Computed properties of K2CaCdP2 (P-4m2)

K2CaCdP2 was derived from K2CaCdSb2 (P-4m2) by replacing Sb by P.

How was it computed?
VASP relaxed the cell in r2SCAN, with PBE PAW potentials (P, K_sv, Ca_sv, Cd), a 450 eV cutoff, Gaussian smearing of 0.02 eV. That geometry also served for the hybrid HSE06 (VASP).

Computing times, on virtual CPUs of a shared Intel Xeon server
Method | k-points | One run
r2SCAN (VASP) | 6×6×3 | 77 s on 1 CPU
r2SCAN+rVV10 (VASP) | 6×6×3 | 2.7 min on 1 CPU
SCAN+rVV10 (VASP) | 6×6×3 | 1.7 min on 1 CPU
HSE06 (VASP) | 3×3×2 | 2.2 min on 1 CPU
HSEsol (VASP) | 3×3×2 | 2.1 min on 1 CPU
One run is the wall time to compute the 6-atom cell from scratch, at fixed geometry with those k-points, plus any analysis of its bands, orbitals and charges, which differs between methods.

The formation energy's elemental references include orthorhombic P. For the thermal conductivity, force constants were fitted to randomly displaced supercells, with k-meshes of their own, for the phonons' Boltzmann equation with three-phonon, four-phonon and isotope scattering. The crystal is perfect, ordered and at its 0 K volume, and conduction and scattering by electrons are left out. With r2SCAN or PBEsol, half of about 90 measured crystals came within a fifth and nine in ten within a factor of 2, not counting the softest and most anharmonic, for which no value is given. Heat that tunnels between modes is added, by Wigner's formula. Where no program gave Born charges under r2SCAN, PBEsol's were used, which in eleven tests changed a value by up to 4%. A random alloy can conduct several times less than an ordered one, and tens of times less if its masses differ widely. A learned potential lacks long-range dipole forces, and is typically 10 to 25% from DFT.

What does the calculation predict?
Band gap (eV): r2SCAN gives 1.39, HSE06 gives 1.74
Formation energy (eV/atom): r2SCAN gives −0.761
Volume per atom (Å³): r2SCAN gives 27.85
Mean lattice thermal conductivity at 300 K (W/(m K)): r2SCAN gives 1.97

In r2SCAN the gap is nearly direct; the valence edge is mainly P p; the conduction edge is mainly Cd s and P s. Local-orbital LDA in the program SIESTA disagrees on the volume per atom, giving 25.76 Å³. PBEsol+D3(BJ) in the program GPAW disagrees on the band gap, giving 0.94 eV.

What is known of its stability?
At 0 K, r2SCAN finds no imaginary vibration at the zone centre.

Where are the atoms?
The crystal is tetragonal, P-4m2 (No. 115), with a = 4.665 Å, c = 7.678 Å. Its sites are K 2g (0, 1/2, 0.363); Ca 1a (0, 0, 0); Cd 1b (1/2, 1/2, 0); P 2g (1/2, 0, 0.201).